Monoclinic NaGaSiGeO6 from first principles

NaGaSiGeO6 was built from NaGaSi2O6 (C2/c) by replacing 50% of the Si by Ge in an ordered pattern.

The geometry is from PBEsol (VASP, 520 eV cutoff) under symmetry constraints. Single-point runs followed with the hybrid HSE06@PBE (GPAW). Values from the machine-learned potential MACE-MPA-0 follow a separate relaxation.

Computing times, on virtual CPUs of a shared server
Method | k-points | One run
PBEsol (VASP) | 3×3×4 | not given
rSCAN (GPAW) | 3×3×4 | 7.1 min on 8 CPUs
HSE06@PBE (GPAW) | 2×2×2 | 2.3 min on 4 CPUs
MACE-MPA-0 | n/a | under 1 s on 1 CPU
One run is the wall time to compute the 20-atom cell from scratch, at fixed geometry with those k-points, plus any analysis of its bands, orbitals and charges, which differs between methods.

data_NaGaSiGeO6
_symmetry_space_group_name_H-M 'C2'
_symmetry_Int_Tables_number 5
_cell_length_a 9.79
_cell_length_b 8.776
_cell_length_c 5.391
_cell_angle_alpha 90
_cell_angle_beta 107.63
_cell_angle_gamma 90
loop_
_atom_site_label
_atom_site_fract_x
_atom_site_fract_y
_atom_site_fract_z
O1 0.1409 0.5049 0.2531
O2 0.1432 0.4834 0.7401
O3 0.3616 0.2714 0.0677
O4 0.1469 0.2351 0.4612
O5 0.1137 0.9213 0.3828
O6 0.1002 0.0815 0.8762
Na1 0 0.6987 0.5
Na2 0 0.3037 0
Ge1 0.2114 0.594 0.0263
Si1 0.21 0.4055 0.5246
Ga1 0 0.0975 0.5
Ga2 0 0.9059 0

Property | Method and value
Band gap (eV) | PBEsol gives 3.52, HSE06@PBE gives 5.41
Formation energy (eV/atom) | PBEsol gives −2.204, MACE-MPA-0 gives −2.260
Volume per atom (Å³) | PBEsol gives 11.04, MACE-MPA-0 gives 11.47
Bulk modulus (GPa) | MACE-MPA-0 gives 101
Harmonic-mean electron mass (m_e) | PBEsol gives 0.375

In PBEsol the gap is indirect; the valence edge is mainly O p.

At 0 K, MACE-MPA-0 finds no imaginary vibration in a supercell of 40 atoms. Its PBEsol energy of mixing from NaGaSi2O6 and NaGaGe2O6 in the C2/c structure is +4 meV/atom.